Crystal record: Sr4AgAu3Bi4 (P-43m)

Sr4AgAu3Bi4 was derived from SrAuBi (F-43m) by replacing 25% of the Au by Ag in an ordered pattern.

Method
We optimised the atoms and lattice with plane-wave r2SCAN in our DFT code, keeping the symmetry. For comparison we relaxed it with PBEsol (our DFT code), the machine-learned potential SevenNet-l3i5 and r2SCAN+rVV10 (our DFT code).

Computing times, on virtual CPUs of a shared AMD EPYC server
Method | k-points | One run
r2SCAN (our DFT code) | 5×5×5 | 90 s on 1 CPU
PBEsol (our DFT code) | 5×5×5 | 52 s on 1 CPU
r2SCAN+rVV10 (our DFT code) | 5×5×5 | 95 s on 2 CPUs
HSE06 (our DFT code) | 5×5×5 | 3.3 min on 8 CPUs
SevenNet-l3i5 | n/a | under 1 s on 1 CPU
One run is the wall time to compute the 12-atom cell from scratch, at fixed geometry with those k-points, plus any analysis of its bands, orbitals and charges, which differs between methods.

The density of states is a broadened average over interpolated bands, and can be 20% or more from the value at the Fermi level itself.

Structure
Cubic, P-43m (No. 215), with a = 7.143 Å
Sr 4e (0.247, 0.247, 0.753)
Ag 1b (1/2, 1/2, 1/2)
Au 3d (0, 0, 1/2)
Bi 4e (0.251, 0.251, 0.251)

Stability
At 0 K, PBEsol finds no imaginary vibration at the zone centre.

Properties
Formation energy (eV/atom): r2SCAN gives −0.763, PBEsol gives −0.678, SevenNet-l3i5 gives −0.683, r2SCAN+rVV10 gives −0.747
Volume per atom (Å³): r2SCAN gives 30.38, PBEsol gives 29.31, SevenNet-l3i5 gives 30.96, r2SCAN+rVV10 gives 29.77
Bulk modulus (GPa): r2SCAN gives 48, PBEsol gives 50, SevenNet-l3i5 gives 45
Density of states within 0.4 eV of E_F (states/eV per atom): r2SCAN gives 0.11, PBEsol gives 0.14, r2SCAN+rVV10 gives 0.11
Shear modulus (GPa): r2SCAN gives 18, PBEsol gives 21, SevenNet-l3i5 gives 4
Debye temperature from elasticity (K): r2SCAN gives 155, PBEsol gives 166, SevenNet-l3i5 gives 78

It has no band gap in r2SCAN. It has none in HSE06 either. With 6×6×6 k-points in place of 5×5×5, r2SCAN gives a density of states within 0.4 eV of E_F of 0.13 states/eV per atom. BLYP in the program VASP disagrees on the volume per atom, giving 33.43 Å³.